Relaxed structures: BaSr2SnN

In BaSr2SnN, every N atom was replaced by C or O. Each began in the structure of BaSr2SnN, and the atoms and the lattice relaxed within its symmetry.

BaSr2SnN (P4/mmm), relaxed in PBEsol (our DFT code):
{"group": "P4/mmm", "cell": {"a": 5.241, "c": 5.284}, "sites": [["Ba", "1a", 0, 0, 0], ["N", "1b", 0, 0, 0.5], ["Sn", "1c", 0.5, 0.5, 0], ["Sr", "2e", 0, 0.5, 0.5]]}

BaSr2SnN (P4/mmm), relaxed in LDA (VASP):
{"group": "P4/mmm", "cell": {"a": 5.185, "c": 5.215}, "sites": [["Ba", "1a", 0, 0, 0], ["N", "1b", 0, 0, 0.5], ["Sn", "1c", 0.5, 0.5, 0], ["Sr", "2e", 0, 0.5, 0.5]]}

BaSr2SnN (P4/mmm), relaxed in r2SCAN-L (VASP):
{"group": "P4/mmm", "cell": {"a": 5.292, "c": 5.377}, "sites": [["Ba", "1a", 0, 0, 0], ["N", "1b", 0, 0, 0.5], ["Sn", "1c", 0.5, 0.5, 0], ["Sr", "2e", 0, 0.5, 0.5]]}

BaSr2SnN (P4/mmm), relaxed in LAK (VASP):
{"group": "P4/mmm", "cell": {"a": 5.354, "c": 5.466}, "sites": [["Ba", "1a", 0, 0, 0], ["N", "1b", 0, 0, 0.5], ["Sn", "1c", 0.5, 0.5, 0], ["Sr", "2e", 0, 0.5, 0.5]]}

BaSr2SnN (P4/mmm), relaxed in HSE06 (our DFT code):
{"group": "P4/mmm", "cell": {"a": 5.255, "c": 5.518}, "sites": [["Ba", "1a", 0, 0, 0], ["N", "1b", 0, 0, 0.5], ["Sn", "1c", 0.5, 0.5, 0], ["Sr", "2e", 0, 0.5, 0.5]]}

BaSr2SnC (P4/mmm), relaxed in PBEsol (our DFT code):
{"group": "P4/mmm", "cell": {"a": 5.474, "c": 5.092}, "sites": [["Ba", "1a", 0, 0, 0], ["C", "1b", 0, 0, 0.5], ["Sn", "1c", 0.5, 0.5, 0], ["Sr", "2e", 0, 0.5, 0.5]]}

BaSr2SnC (P4/mmm), relaxed in LDA (VASP):
{"group": "P4/mmm", "cell": {"a": 5.403, "c": 5.041}, "sites": [["Ba", "1a", 0, 0, 0], ["C", "1b", 0, 0, 0.5], ["Sn", "1c", 0.5, 0.5, 0], ["Sr", "2e", 0, 0.5, 0.5]]}

BaSr2SnC (P4/mmm), relaxed in r2SCAN-L (VASP):
{"group": "P4/mmm", "cell": {"a": 5.536, "c": 5.18}, "sites": [["Ba", "1a", 0, 0, 0], ["C", "1b", 0, 0, 0.5], ["Sn", "1c", 0.5, 0.5, 0], ["Sr", "2e", 0, 0.5, 0.5]]}

BaSr2SnC (P4/mmm), relaxed in LAK (VASP):
{"group": "P4/mmm", "cell": {"a": 5.667, "c": 5.104}, "sites": [["Ba", "1a", 0, 0, 0], ["C", "1b", 0, 0, 0.5], ["Sn", "1c", 0.5, 0.5, 0], ["Sr", "2e", 0, 0.5, 0.5]]}

BaSr2SnC (P4/mmm), relaxed in HSE06 (our DFT code):
{"group": "P4/mmm", "cell": {"a": 5.634, "c": 4.958}, "sites": [["Ba", "1a", 0, 0, 0], ["C", "1b", 0, 0, 0.5], ["Sn", "1c", 0.5, 0.5, 0], ["Sr", "2e", 0, 0.5, 0.5]]}

BaSr2SnO (P4/mmm), relaxed in LDA (VASP):
{"group": "P4/mmm", "cell": {"a": 5.103, "c": 5.229}, "sites": [["Ba", "1a", 0, 0, 0], ["O", "1b", 0, 0, 0.5], ["Sn", "1c", 0.5, 0.5, 0], ["Sr", "2e", 0, 0.5, 0.5]]}

BaSr2SnO (P4/mmm), relaxed in r2SCAN-L (VASP):
{"group": "P4/mmm", "cell": {"a": 5.218, "c": 5.338}, "sites": [["Ba", "1a", 0, 0, 0], ["O", "1b", 0, 0, 0.5], ["Sn", "1c", 0.5, 0.5, 0], ["Sr", "2e", 0, 0.5, 0.5]]}

BaSr2SnO (P4/mmm), relaxed in HSE06 (our DFT code):
{"group": "P4/mmm", "cell": {"a": 5.222, "c": 5.345}, "sites": [["Ba", "1a", 0, 0, 0], ["O", "1b", 0, 0, 0.5], ["Sn", "1c", 0.5, 0.5, 0], ["Sr", "2e", 0, 0.5, 0.5]]}
